Relaxed structures: Y5TeSe5

One point defect at a time was put into Y5TeSe5: Y vacancy (site 2 of 3); Kr interstitial. The perfect cell has 33 atoms. Its lattice was held, and the atoms relaxed.

Y5TeSe5 (P-1), relaxed in r2SCAN:
{"group": "P-1", "cell": {"a": 5.831, "b": 7.116, "c": 8.241, "alpha": 73.57, "beta": 90.0, "gamma": 65.82}, "sites": [["Se", "1f", 0.5, 0, 0.5], ["Se", "2i", 0.1626, 0.6747, 0.3336], ["Se", "2i", 0.1721, 0.6558, 0.8396], ["Te", "1d", 0.5, 0, 0], ["Y", "1a", 0, 0, 0], ["Y", "2i", 0.3308, 0.3386, 0.6518], ["Y", "2i", 0.3344, 0.3311, 0.1821]]}

Y5TeSe5 (P-1), relaxed in PBEsol:
{"group": "P-1", "cell": {"a": 5.76, "b": 7.01, "c": 8.12, "alpha": 106.34, "beta": 90.0, "gamma": 114.26}, "sites": [["Se", "1f", 0.5, 0, 0.5], ["Se", "2i", 0.159, 0.3182, 0.336], ["Se", "2i", 0.1703, 0.3408, 0.8368], ["Te", "1d", 0.5, 0, 0], ["Y", "1a", 0, 0, 0], ["Y", "2i", 0.33, 0.6597, 0.6518], ["Y", "2i", 0.332, 0.6639, 0.1817]]}

A neutral Y vacancy (site 2 of 3) in Y5TeSe5 (P-1), 33-atom cell, relaxed in r2SCAN:
32
Lattice="-3.9341 -2.9153 -7.8353 2.5574 5.8306 -7.8337 6.4916 -8.7458 0.0016" pbc="T T T"
Y 2.498 -2.912 -14.261
Se -0.127 2.907 -13.101
Y -0.077 0.039 -12.979
Se 3.838 -8.728 -11.758
Se 3.84 -2.938 -11.748
Y 1.246 -2.922 -10.58
Se 1.257 -0.057 -10.469
Se 1.294 -5.826 -10.422
Y 5.206 -2.979 -9.267
Y -1.276 0.054 -9.264
Se 5.195 -0.011 -9.086
Se 5.135 -5.832 -8.998
Se -1.244 -2.902 -9.033
Te 2.47 2.914 -7.99
Y 2.544 0.012 -7.873
Te 2.589 -8.753 -7.818
Y 2.535 -5.829 -7.788
Te 2.546 -2.908 -7.824
Se -0.119 -5.83 -6.58
Se 6.419 -2.911 -6.589
Se -0.077 -0.008 -6.568
Y 6.415 -5.837 -6.426
Y -0.073 -2.918 -6.281
Se 3.826 -5.857 -5.187
Se 3.82 0.027 -5.242
Y 3.897 -8.788 -5.072
Y 3.93 -2.92 -5.115
Se 1.412 -2.907 -3.941
Y 5.173 -5.811 -2.696
Se 5.208 -8.683 -2.602
Y 2.591 -2.905 -1.445
Y -0.012 -0.015 -0.029

A neutral Y vacancy (site 2 of 3) in Y5TeSe5 (P-1), 33-atom cell, relaxed in PBEsol:
32
Lattice="-3.8785 -2.88 -7.7274 2.513 5.7599 -7.7217 6.3915 -8.6399 0.0057" pbc="T T T"
Y 2.422 -2.877 -14.064
Se -0.159 2.869 -12.869
Y -0.096 0.027 -12.834
Se 3.775 -2.894 -11.58
Y 1.211 -2.879 -10.432
Se 1.315 -5.755 -10.297
Se 1.265 -0.035 -10.35
Y 5.139 -2.934 -9.115
Y -1.238 0.05 -9.138
Se 5.099 -0.012 -8.979
Se 5.067 -5.76 -8.908
Se -1.241 -2.863 -8.916
Te 2.398 2.881 -7.938
Y 2.504 0.015 -7.767
Te 2.548 -8.648 -7.701
Y 2.499 -5.758 -7.688
Te 2.496 -2.872 -7.714
Y 2.511 5.743 -7.727
Se -0.097 -5.762 -6.458
Se 6.33 -2.875 -6.459
Se -0.066 -0.007 -6.458
Y 6.292 -5.764 -6.333
Y -0.091 -2.886 -6.191
Se 3.708 0.02 -5.153
Se 3.72 -5.785 -5.099
Y 3.842 -8.68 -4.994
Y 3.851 -2.884 -5.035
Se 7.648 -5.752 -3.863
Se 1.357 -2.868 -3.856
Y 5.09 -5.747 -2.654
Se 5.167 -8.599 -2.563
Y 2.588 -2.87 -1.403

A neutral Kr interstitial in Y5TeSe5 (P-1), 33-atom cell, relaxed in r2SCAN:
34
Lattice="-3.9341 -2.9153 -7.8353 2.5574 5.8306 -7.8337 6.4916 -8.7458 0.0016" pbc="T T T"
Y 5.115 -5.835 -15.636
Y 2.604 -2.918 -14.289
Y -0.054 0.03 -12.962
Se -0.119 2.936 -13.036
Se 3.818 -8.346 -11.805
Se 3.836 -2.915 -11.751
Y 1.265 -2.917 -10.564
Se 1.3 -0.02 -10.467
Y 1.234 2.885 -10.541
Se 1.282 -5.812 -10.435
Y -1.333 0.015 -9.365
Y 5.069 -2.912 -9.212
Se 5.183 -5.819 -9.097
Se 5.213 -0.007 -9.083
Se -1.201 -2.928 -8.915
Te 2.614 -8.751 -7.88
Y 2.557 0.005 -7.865
Y 2.557 -5.831 -7.834
Te 2.501 -2.91 -7.787
Te 2.557 2.915 -7.834
Se -0.175 0.013 -6.754
Se -0.068 -5.842 -6.571
Se 6.394 -2.908 -6.582
Y 6.426 -5.808 -6.439
Y -0.044 -2.93 -6.304
Se 4.023 -0.002 -5.333
Se 3.832 -5.849 -5.232
Y 3.85 -8.744 -5.103
Y 3.875 -2.95 -5.098
Se 1.297 -3.315 -3.863
Kr 1.279 0 -3.917
Y 5.174 -5.796 -2.734
Se 5.026 -8.744 -2.5
Y 2.623 -2.938 -1.394

A neutral Kr interstitial in Y5TeSe5 (P-1), 33-atom cell, relaxed in PBEsol:
34
Lattice="-3.8785 -2.88 -7.7274 2.513 5.7599 -7.7217 6.3915 -8.6399 0.0057" pbc="T T T"
Y 5.024 -5.764 -15.41
Y 2.547 -2.88 -14.102
Y -0.05 0.026 -12.784
Se -0.186 2.899 -12.827
Se 3.746 -8.232 -11.648
Se 3.769 -2.88 -11.583
Y 1.225 -2.882 -10.422
Y 1.197 2.854 -10.387
Se 1.308 -5.742 -10.306
Se 1.333 -0.019 -10.343
Y -1.285 0.008 -9.259
Y 4.992 -2.88 -9.063
Se 5.078 -5.752 -8.995
Se 5.113 -0.008 -8.976
Se -1.193 -2.892 -8.791
Te 2.592 -8.644 -7.772
Y 2.515 0.004 -7.755
Y 2.513 -5.76 -7.722
Te 2.434 -2.876 -7.672
Te 2.513 2.88 -7.722
Se -0.173 0.012 -6.658
Se 6.305 -2.872 -6.462
Se -0.052 -5.768 -6.448
Y 6.288 -5.741 -6.353
Y -0.081 -2.888 -6.19
Se 3.934 -0.002 -5.258
Se 3.718 -5.778 -5.137
Y 3.801 -8.638 -5.021
Y 3.82 -2.91 -5.025
Kr 1.256 0 -3.861
Se 1.28 -3.288 -3.795
Y 5.085 -5.729 -2.691
Se 4.97 -8.638 -2.458
Y 2.616 -2.899 -1.363
